Relaxed structures: LaAgIn5

In LaAgIn5, one La atom in 4 was replaced by Sr, Ce or Pr. All runs used one cell of 28 atoms, in which the atoms and the lattice relaxed.

LaAgIn5 (P4/mmm), relaxed in OFR2 (VASP):
{"group": "P4/mmm", "cell": {"a": 4.819, "c": 7.543}, "sites": [["Ag", "1b", 0, 0, 0.5], ["In", "1c", 0.5, 0.5, 0], ["In", "4i", 0, 0.5, 0.2973], ["La", "1a", 0, 0, 0]]}

Sr substituting for La in LaAgIn5 (P4/mmm), 1 in 4, relaxed in r2SCAN (our DFT code):
{"group": "I4/mmm", "cell": {"a": 9.786, "c": 15.177}, "sites": [["Ag", "4d", 0, 0.5, 0.25], ["Ag", "4e", 0, 0, 0.2497], ["In", "8h", 0.2497, 0.2497, 0], ["In", "16n", 0, 0.25, 0.3513], ["In", "16n", 0, 0.2503, 0.1488], ["La", "2b", 0, 0, 0.5], ["La", "4c", 0, 0.5, 0], ["Sr", "2a", 0, 0, 0]]}

Sr substituting for La in LaAgIn5 (P4/mmm), 1 in 4, relaxed in PBEsol (our DFT code):
{"group": "I4/mmm", "cell": {"a": 9.649, "c": 15.067}, "sites": [["Ag", "4d", 0, 0.5, 0.25], ["Ag", "4e", 0, 0, 0.2501], ["In", "8h", 0.2499, 0.2499, 0], ["In", "16n", 0, 0.2501, 0.3518], ["In", "16n", 0, 0.2501, 0.1483], ["La", "2b", 0, 0, 0.5], ["La", "4c", 0, 0.5, 0], ["Sr", "2a", 0, 0, 0]]}

Sr substituting for La in LaAgIn5 (P4/mmm), 1 in 4, relaxed in r2SCAN+SOC (our DFT code):
{"group": "I4/mmm", "cell": {"a": 9.782, "c": 15.164}, "sites": [["Ag", "4d", 0, 0.5, 0.25], ["Ag", "4e", 0, 0, 0.2497], ["In", "8h", 0.2497, 0.2497, 0], ["In", "16n", 0, 0.25, 0.3513], ["In", "16n", 0, 0.2503, 0.1488], ["La", "2b", 0, 0, 0.5], ["La", "4c", 0, 0.5, 0], ["Sr", "2a", 0, 0, 0]]}

Sr substituting for La in LaAgIn5 (P4/mmm), 1 in 4, relaxed in OFR2 (VASP):
{"group": "I4/mmm", "cell": {"a": 9.672, "c": 15.057}, "sites": [["Ag", "4d", 0, 0.5, 0.25], ["Ag", "4e", 0, 0, 0.2498], ["In", "8h", 0.2499, 0.2499, 0], ["In", "16n", 0, 0.2501, 0.3515], ["In", "16n", 0, 0.2503, 0.1487], ["La", "2b", 0, 0, 0.5], ["La", "4c", 0, 0.5, 0], ["Sr", "2a", 0, 0, 0]]}
